Computed properties of Mg3ZnC4N8 (R-3m)

This crystal was derived from MgCN2 (R-3m) by replacing 25% of the Mg by Zn in an ordered pattern.

HSE06: hybrid DFT (our DFT code), gave the structure
G0W0@HSE06: many-body GW (VASP), at the HSE06 geometry
r2SCAN: meta-GGA DFT (our DFT code), relaxed for itself

Computing times, on virtual CPUs of a shared AMD EPYC server
Method | k-points | One run
HSE06 (our DFT code) | 5×5×5 | 76 s on 2 CPUs
r2SCAN (our DFT code) | 5×5×5 | 24 s on 1 CPU
mBJ (VASP) | 5×5×5 | not given
DSH (our DFT code) | 3×3×3 | 60 s on 1 CPU
G0W0@HSE06 (VASP) | 2×2×2 | not given
evGW0@r2SCAN (VASP) | 2×2×2 | not given
RPA@r2SCAN (VASP) | n/a | not given
G0W0+BSE (VASP) | 4×4×4 | not given
One run is the wall time to compute the 16-atom cell from scratch, at fixed geometry with those k-points, plus any analysis of its bands, orbitals and charges, which differs between methods. One run of DSH (our DFT code) leaves out the run for its permittivity. The time of a method with +BSE in its name includes its semilocal bands and screening, but not the run whose gap it borrows. The RPA's time for a cell covers about twenty starts of its program, on the primitive cell and several k-meshes, which count as one run.

The G0W0@HSE06 gap is rough, as its basis and k-mesh aren't fully converged. The formation energy's elemental references include diamond-cubic C.

Property | Method and value
Band gap (eV) | HSE06 gives 3.91, G0W0@HSE06 gives 5.22, r2SCAN gives 2.98
Formation energy (eV/atom) | HSE06 gives −0.487, r2SCAN gives −0.617
Volume per atom (Å³) | HSE06 gives 10.87, r2SCAN gives 10.79
Harmonic-mean electron mass (m_e) | HSE06 gives 0.602, r2SCAN gives 0.634
Harmonic-mean hole mass (m_e) | HSE06 gives 0.90

In HSE06 the gap is indirect. The self-consistent evGW0@r2SCAN in the program VASP gives a band gap of 5.13 eV. Excitons were added by the Bethe-Salpeter equation (G0W0+BSE, in VASP), on r2SCAN bands moved rigidly to the gap of G0W0@HSE06. The equation's k-mesh and limited bands can put its refractive index 5% off, or 10% near the absorption edge. Too narrow a borrowed gap puts the excitons too low by as much, and an index too high. In G0W0+BSE, the mean refractive index at 589 nm is 1.87.

At 0 K, PBEsol in our DFT code finds no imaginary vibration at the zone centre. The RPA's numerical error is about 5 meV per atom in a crystal with a clear gap and 15 in one without, or at times three times that, so it doesn't resolve smaller differences. In RPA@r2SCAN (VASP), at the HSE06 geometry, this crystal's formation energy from the elements is −0.500 eV/atom, and its energy of mixing from MgCN2 and ZnCN2 in the R-3m structure is 3.5 meV/atom.

Trigonal, R-3m (No. 166, hexagonal axes), with a = 6.543 Å, c = 14.075 Å
C 9d (0, 1/2, 1/2), 3b (0, 0, 1/2)
N 18h (0.3340, 0.1670, 0.0800), 6c (0, 0, 0.4134)
Zn 3a (0, 0, 0)
Mg 9e (0, 1/2, 0)

Mg has 6 N at 2.20 Å; Zn has 6 N at 2.20 Å.